Relaxed structures: TiRu3Al2

Films of TiRu3Al2 were cut with (110) or (101) faces. Each has the bulk's composition, and bare surfaces. Indices refer to the conventional cell of the ordered crystal (P4/mmm). On the cubic axes of the simpler crystal in which Al and Ti aren't told apart, (110) is of the type {110} and (101) is of the type {310}. The in-plane lattice was held at the bulk's, and all atoms relaxed.

TiRu3Al2 (P4/mmm), relaxed in r2SCAN:
{"group": "P4/mmm", "cell": {"a": 3.026, "c": 8.956}, "sites": [["Al", "2g", 0, 0, 0.3371], ["Ru", "1d", 0.5, 0.5, 0.5], ["Ru", "2h", 0.5, 0.5, 0.1688], ["Ti", "1a", 0, 0, 0]]}

TiRu3Al2 (P4/mmm), relaxed in PBEsol:
{"group": "P4/mmm", "cell": {"a": 3.014, "c": 8.926}, "sites": [["Al", "2g", 0, 0, 0.3364], ["Ru", "1d", 0.5, 0.5, 0.5], ["Ru", "2h", 0.5, 0.5, 0.1682], ["Ti", "1a", 0, 0, 0]]}

The (110) surface of TiRu3Al2 (P4/mmm), 8.5 Å film, relaxed in r2SCAN:
24
Lattice="8.9557 0 0 0 4.2788 0 0 0 19.3938" pbc="T T F"
Ru 1.538 0 6.55
Ru 4.478 0 6.525
Ru 7.418 0 6.55
Ti 0 2.139 6.509
Al 3.029 2.139 6.53
Al 5.926 2.139 6.53
Ti 0 0 8.593
Al 3.031 0 8.643
Al 5.925 0 8.643
Ru 1.489 2.139 8.63
Ru 4.478 2.139 8.649
Ru 7.467 2.139 8.63
Ru 4.478 0 10.745
Ru 1.489 0 10.764
Ru 7.467 0 10.764
Ti 0 2.139 10.801
Al 3.031 2.139 10.751
Al 5.925 2.139 10.751
Ru 1.538 2.139 12.844
Ru 7.418 2.139 12.844
Ti 0 0 12.885
Al 3.029 0 12.863
Al 5.926 0 12.863
Ru 4.478 2.139 12.868

The (110) surface of TiRu3Al2 (P4/mmm), 8.5 Å film, relaxed in PBEsol:
24
Lattice="8.9256 0 0 0 4.2625 0 0 0 19.3938" pbc="T T F"
Ti 0 2.131 6.513
Al 3.009 2.131 6.5
Al 5.917 2.131 6.5
Ru 1.53 0 6.578
Ru 4.463 0 6.559
Ru 7.396 0 6.578
Ti 0 0 8.602
Ru 1.482 2.131 8.629
Ru 4.463 2.131 8.64
Ru 7.443 2.131 8.629
Al 3.014 0 8.661
Al 5.912 0 8.661
Al 3.014 2.131 10.733
Al 5.912 2.131 10.733
Ru 1.482 0 10.764
Ru 4.463 0 10.754
Ru 7.443 0 10.764
Ti 0 2.131 10.792
Ru 1.53 2.131 12.816
Ru 4.463 2.131 12.835
Ru 7.396 2.131 12.816
Ti 0 0 12.88
Al 3.009 0 12.893
Al 5.917 0 12.893

The (101) surface of TiRu3Al2 (P4/mmm), 11.4 Å film, relaxed in r2SCAN:
24
Lattice="9.453 0 0 0 3.0256 0 0 0 23.4882" pbc="T T F"
Al 5.381 0 6.715
Ru 0.948 1.513 6.675
Ti 8.592 0 7.413
Ru 3.563 1.513 7.469
Ru 6.567 1.513 8.302
Al 1.823 0 8.573
Al 4.631 0 9.349
Ru 9.365 1.513 9.363
Ti 7.473 0 10.303
Ru 2.79 1.513 10.354
Al 0.907 0 11.275
Ru 5.607 1.513 11.262
Al 3.708 0 12.213
Ru 8.461 1.513 12.227
Ru 1.825 1.513 13.134
Ti 6.595 0 13.186
Al 9.437 0 14.14
Ru 4.703 1.513 14.125
Al 2.792 0 14.915
Ru 7.501 1.513 15.186
Ru 1.052 1.513 16.019
Ti 5.476 0 16.075
Al 8.687 0 16.773
Ru 3.667 1.513 16.814

The (101) surface of TiRu3Al2 (P4/mmm), 11.4 Å film, relaxed in PBEsol:
24
Lattice="9.4208 0 0 0 3.014 0 0 0 23.4882" pbc="T T F"
Al 5.368 0 6.71
Ru 0.943 1.507 6.705
Ti 8.555 0 7.421
Ru 3.553 1.507 7.489
Ru 6.549 1.507 8.318
Al 1.817 0 8.583
Al 4.623 0 9.357
Ru 9.326 1.507 9.37
Ti 7.445 0 10.305
Ru 2.782 1.507 10.364
Al 0.895 0 11.272
Ru 5.59 1.507 11.266
Al 3.704 0 12.216
Ru 8.43 1.507 12.222
Ru 1.817 1.507 13.124
Ti 6.575 0 13.183
Al 9.397 0 14.131
Ru 4.694 1.507 14.118
Al 2.783 0 14.906
Ru 7.471 1.507 15.171
Ru 1.046 1.507 15.999
Ti 5.465 0 16.067
Al 8.652 0 16.778
Ru 3.656 1.507 16.783
